Crystal record: Mn2IrCo2CuAl2 (I222)

Mn2IrCo2CuAl2 was derived from Mn2IrCo2CuAl2 (P-4m2) by rearranging the Co and Ir atoms into a pattern of space group I222.

PBEsol: plane-wave DFT (VASP), gave the structure
SevenNet-0: machine-learned potential, relaxed for itself
r2SCAN: meta-GGA DFT (VASP), at the PBEsol geometry

Computing times, on virtual CPUs of a shared Intel Xeon server
Method | k-points | One run
PBEsol (VASP) | 6×6×6 | not given
r2SCAN (VASP) | 6×6×6 | not given
SevenNet-0 | n/a | under 1 s on 1 CPU
PBEsol+DMFT (w2dynamics) | 6×6×6 | 13 min on 16 CPUs
One run is the wall time to compute the 16-atom cell from scratch, at fixed geometry with those k-points, plus any analysis of its bands, orbitals and charges, which differs between methods. DMFT's k-points and times are for primitive cells, which can have fewer atoms, and one run covers its bands and all the iterations of its loop.

The formation energy's elemental references include antiferromagnetic fcc Mn. The spins were started parallel, and another order may lie lower.

The crystal is orthorhombic (I222). Its primitive cell in fractional coordinates:
a, b, c = 5.803, 5.752, 7.09 Å; α, β, γ = 113.93°, 114.16°, 90°
Al 0.6363 0.1223 0.7459
Al 0.1096 0.6236 0.7459
Al 0.8904 0.8777 0.2541
Al 0.3637 0.3764 0.2541
Mn 0.3623 0.8783 0.2547
Mn 0.8923 0.3764 0.2547
Mn 0.1077 0.1217 0.7453
Mn 0.6377 0.6236 0.7453
Co 0 0 0
Co 0.2538 0.7538 0.5075
Co 0.7462 0.2462 0.4925
Co 0 0.5 0
Ir 0.5 0.5 0
Ir 0.5 0 0
Cu 0.2565 0.2565 0.513
Cu 0.7435 0.7435 0.487

Property | Method and value
Formation energy (eV/atom) | PBEsol gives −0.326, SevenNet-0 gives −0.367
Spin moment per atom (μB) | PBEsol gives 1.01, r2SCAN gives 1.18
Volume per atom (Å³) | PBEsol gives 12.09, SevenNet-0 gives 12.65
Bulk modulus (GPa) | SevenNet-0 gives 151

It has no band gap in PBEsol, and the states at the Fermi level are mainly Co d and Mn d. Dynamical mean-field theory (PBEsol+DMFT in w2dynamics; U = 7.3 eV and J = 0.88 eV on Co d; U = 6 eV and J = 0.76 eV on Mn d) describes the paramagnet at 600 K. Such results depend on U and J. The paramagnet is a bad metal, in which d electrons of Mn scatter too strongly to form quasiparticles, so it has no mass enhancement. It has unscreened d moments of up to 3.4 μB.

At 0 K, SevenNet-0 finds no imaginary vibration in a supercell of 64 atoms. In PBEsol another ordering, of space group Fmm2, lies 5 meV/atom lower.